Relaxed structures: Mg2YAu2

In Mg2YAu2, one Au atom in 10 was replaced by Cu, Ga or Ag. All runs used one cell of 25 atoms, in which the atoms and the lattice relaxed.

Mg2YAu2 (I4/mmm), relaxed in PBEsol:
{"group": "I4/mmm", "cell": {"a": 4.049, "c": 12.768}, "sites": [["Au", "4e", 0, 0, 0.3936], ["Mg", "4d", 0, 0.5, 0.25], ["Y", "2a", 0, 0, 0]]}

Mg2YAu2 (I4/mmm), relaxed in HISS:
{"group": "I4/mmm", "cell": {"a": 4.086, "c": 12.91}, "sites": [["Au", "4e", 0, 0, 0.3934], ["Mg", "4d", 0, 0.5, 0.25], ["Y", "2a", 0, 0, 0]]}

Mg2YAu2 (I4/mmm), relaxed in HSE06:
{"group": "I4/mmm", "cell": {"a": 4.089, "c": 12.878}, "sites": [["Au", "4e", 0, 0, 0.3931], ["Mg", "4d", 0, 0.5, 0.25], ["Y", "2a", 0, 0, 0]]}

Cu substituting for Au in Mg2YAu2 (I4/mmm), 1 in 10, relaxed in r2SCAN:
{"group": "I4", "cell": {"a": 9.149, "c": 12.634}, "sites": [["Au", "2a", 0, 0, 0.8011], ["Au", "8c", 0.0987, 0.7022, 0.2915], ["Au", "8c", 0.099, 0.7011, 0.5081], ["Cu", "2a", 0, 0, 0.0034], ["Mg", "4b", 0, 0.5, 0.1502], ["Mg", "8c", 0.0989, 0.1976, 0.1459], ["Mg", "8c", 0.1008, 0.1989, 0.6524], ["Y", "2a", 0, 0, 0.3997], ["Y", "8c", 0.0991, 0.7009, 0.9009]]}

Cu substituting for Au in Mg2YAu2 (I4/mmm), 1 in 10, relaxed in PBEsol:
{"group": "I4", "cell": {"a": 9.053, "c": 12.667}, "sites": [["Au", "2a", 0, 0, 0.8024], ["Au", "8c", 0.0985, 0.7027, 0.2927], ["Au", "8c", 0.0988, 0.7015, 0.5068], ["Cu", "2a", 0, 0, 0.0029], ["Mg", "4b", 0, 0.5, 0.1502], ["Mg", "8c", 0.099, 0.1977, 0.1455], ["Mg", "8c", 0.1009, 0.1989, 0.6527], ["Y", "2a", 0, 0, 0.3998], ["Y", "8c", 0.099, 0.7007, 0.9009]]}

Cu substituting for Au in Mg2YAu2 (I4/mmm), 1 in 10, relaxed in HSE06:
{"group": "I4", "cell": {"a": 9.147, "c": 12.784}, "sites": [["Au", "2a", 0, 0, 0.8012], ["Au", "8c", 0.0992, 0.7013, 0.2923], ["Au", "8c", 0.1001, 0.7008, 0.5072], ["Cu", "2a", 0, 0, 0.0036], ["Mg", "4b", 0, 0.5, 0.1496], ["Mg", "8c", 0.0993, 0.1983, 0.1472], ["Mg", "8c", 0.1003, 0.1992, 0.6518], ["Y", "2a", 0, 0, 0.3999], ["Y", "8c", 0.0992, 0.6998, 0.9005]]}

Ga substituting for Au in Mg2YAu2 (I4/mmm), 1 in 10, relaxed in r2SCAN:
{"group": "I4", "cell": {"a": 9.165, "c": 12.689}, "sites": [["Au", "2a", 0, 0, 0.7992], ["Au", "8c", 0.0974, 0.7019, 0.2917], ["Au", "8c", 0.0976, 0.706, 0.508], ["Ga", "2a", 0, 0, 0.9998], ["Mg", "4b", 0, 0.5, 0.1484], ["Mg", "8c", 0.0991, 0.199, 0.6546], ["Mg", "8c", 0.1016, 0.2002, 0.147], ["Y", "2a", 0, 0, 0.3967], ["Y", "8c", 0.1015, 0.6958, 0.9006]]}

Ga substituting for Au in Mg2YAu2 (I4/mmm), 1 in 10, relaxed in PBEsol:
{"group": "I4", "cell": {"a": 9.073, "c": 12.715}, "sites": [["Au", "2a", 0, 0, 0.8007], ["Au", "8c", 0.0976, 0.7013, 0.2928], ["Au", "8c", 0.0986, 0.7057, 0.5066], ["Ga", "2a", 0, 0, 0.9999], ["Mg", "4b", 0, 0.5, 0.148], ["Mg", "8c", 0.0986, 0.1991, 0.6542], ["Mg", "8c", 0.1018, 0.2004, 0.1477], ["Y", "2a", 0, 0, 0.3968], ["Y", "8c", 0.1014, 0.6952, 0.9003]]}

Ga substituting for Au in Mg2YAu2 (I4/mmm), 1 in 10, relaxed in HSE06:
{"group": "I4", "cell": {"a": 9.148, "c": 12.857}, "sites": [["Au", "2a", 0, 0, 0.8004], ["Au", "8c", 0.0973, 0.7019, 0.2925], ["Au", "8c", 0.0978, 0.7066, 0.5069], ["Ga", "2a", 0, 0, 0.9995], ["Mg", "4b", 0, 0.5, 0.1481], ["Mg", "8c", 0.0986, 0.1989, 0.6549], ["Mg", "8c", 0.1019, 0.2004, 0.1471], ["Y", "2a", 0, 0, 0.3964], ["Y", "8c", 0.1012, 0.6954, 0.9005]]}

Ag substituting for Au in Mg2YAu2 (I4/mmm), 1 in 10, relaxed in r2SCAN:
{"group": "I4", "cell": {"a": 9.167, "c": 12.733}, "sites": [["Ag", "2a", 0, 0, 0.007], ["Au", "2a", 0, 0, 0.7938], ["Au", "8c", 0.1009, 0.6976, 0.2923], ["Au", "8c", 0.103, 0.6994, 0.5077], ["Mg", "4b", 0, 0.5, 0.1484], ["Mg", "8c", 0.0986, 0.2002, 0.6491], ["Mg", "8c", 0.1008, 0.2009, 0.1527], ["Y", "2a", 0, 0, 0.4], ["Y", "8c", 0.1007, 0.6965, 0.8988]]}

Ag substituting for Au in Mg2YAu2 (I4/mmm), 1 in 10, relaxed in PBEsol:
{"group": "I4", "cell": {"a": 9.068, "c": 12.768}, "sites": [["Ag", "2a", 0, 0, 0.0063], ["Au", "2a", 0, 0, 0.7954], ["Au", "8c", 0.1007, 0.6977, 0.2936], ["Au", "8c", 0.1029, 0.6998, 0.5063], ["Mg", "4b", 0, 0.5, 0.1483], ["Mg", "8c", 0.0985, 0.2002, 0.6494], ["Mg", "8c", 0.1009, 0.2008, 0.1524], ["Y", "2a", 0, 0, 0.3998], ["Y", "8c", 0.1009, 0.6967, 0.8988]]}

Ag substituting for Au in Mg2YAu2 (I4/mmm), 1 in 10, relaxed in HISS:
{"group": "I4", "cell": {"a": 9.156, "c": 12.915}, "sites": [["Ag", "2a", 0, 0, 0.0063], ["Au", "2a", 0, 0, 0.7944], ["Au", "8c", 0.1013, 0.6972, 0.2935], ["Au", "8c", 0.1035, 0.6991, 0.5065], ["Mg", "4b", 0, 0.5, 0.1483], ["Mg", "8c", 0.0984, 0.2004, 0.6487], ["Mg", "8c", 0.101, 0.2015, 0.1535], ["Y", "2a", 0, 0, 0.3999], ["Y", "8c", 0.1011, 0.6959, 0.8985]]}

Ag substituting for Au in Mg2YAu2 (I4/mmm), 1 in 10, relaxed in HSE06:
{"group": "I4", "cell": {"a": 9.162, "c": 12.882}, "sites": [["Ag", "2a", 0, 0, 0.0066], ["Au", "2a", 0, 0, 0.7943], ["Au", "8c", 0.1012, 0.6974, 0.2931], ["Au", "8c", 0.1034, 0.6992, 0.5068], ["Mg", "4b", 0, 0.5, 0.1483], ["Mg", "8c", 0.0985, 0.2004, 0.6489], ["Mg", "8c", 0.101, 0.2013, 0.1532], ["Y", "2a", 0, 0, 0.4], ["Y", "8c", 0.101, 0.696, 0.8985]]}
